Relaxed structures: SrAl2SnO6

In SrAl2SnO6, every Sr atom was replaced by Ca, Ba or Pb. Each began in the structure of SrAl2SnO6, and the atoms and the lattice relaxed within its symmetry.

CaAl2SnO6 (R32), unstable to distortion according to a learned potential, relaxed in PBEsol (GPAW):
{"group": "R32", "cell": {"a": 5.217, "c": 12.795}, "sites": [["Al", "6c", 0, 0, 0.2554], ["Ca", "3a", 0, 0, 0], ["O", "9d", 0, 0.4251, 0], ["O", "9e", 0, 0.6129, 0.5], ["Sn", "3b", 0, 0, 0.5]]}

BaAl2SnO6 (R32), unstable to distortion according to a learned potential, relaxed in r2SCAN (VASP):
{"group": "R32", "cell": {"a": 5.342, "c": 13.406}, "sites": [["Al", "6c", 0, 0, 0.2584], ["Ba", "3a", 0, 0, 0], ["O", "9d", 0, 0.4673, 0], ["O", "9e", 0, 0.6168, 0.5], ["Sn", "3b", 0, 0, 0.5]]}
